Crystal record: SbGa2As3 (P3m1)

SbGa2As3 was modelled from InGa2As3 (P3m1; itself made from GaAs by substitution) by replacing In by Sb.

We optimised the atoms and lattice with plane-wave r2SCAN in VASP, keeping the symmetry. For comparison we relaxed it with PBEsol (VASP), the machine-learned potential PET-OMAD-S and LDA (GPAW).

Computing times, on virtual CPUs of a shared Intel Xeon server
Method | k-points | One run
r2SCAN (VASP) | 11×11×4 | not given
PBEsol (VASP) | 11×11×4 | not given
LDA (GPAW) | 11×11×4 | 99 s on 2 CPUs
rSCAN (VASP) | 11×11×4 | not given
HSE03 (VASP) | 6×6×2 | not given
PET-OMAD-S | n/a | under 1 s on 1 CPU
One run is the wall time to compute the 6-atom cell from scratch, at fixed geometry with those k-points, plus any analysis of its bands, orbitals and charges, which differs between methods.

A machine-learned potential finds that this structure, once disturbed, distorts and gains at least 71 meV per atom. The density of states is a broadened average over interpolated bands, and can be 20% or more from the value at the Fermi level itself.

Property | r2SCAN | PBEsol | PET-OMAD-S | LDA
Formation energy (eV/atom) | −0.123 | −0.021 | −0.052 | −0.012
Volume per atom (Å³) | 26.56 | 25.97 | 25.90 | 25.38
Density of states at E_F (states/eV per atom) | 0.26 | 0.34 | n/a | 0.34
Highest phonon at Γ (cm⁻¹) | 277 | 269 | 264 | n/a

It has no band gap in r2SCAN.

At 0 K, r2SCAN finds no imaginary vibration at the zone centre, though PBEsol finds it unstable against strain.

The crystal is trigonal (P3m1). Its primitive cell in fractional coordinates:
a, b, c = 3.997, 3.997, 11.515 Å; α, β, γ = 90°, 90°, 120°
Ga 0 0 0.019
Ga 0.3333 0.6667 0.3062
As 0 0 0.7964
As 0.6667 0.3333 0.3736
As 0.3333 0.6667 0.0834
Sb 0.6667 0.3333 0.6714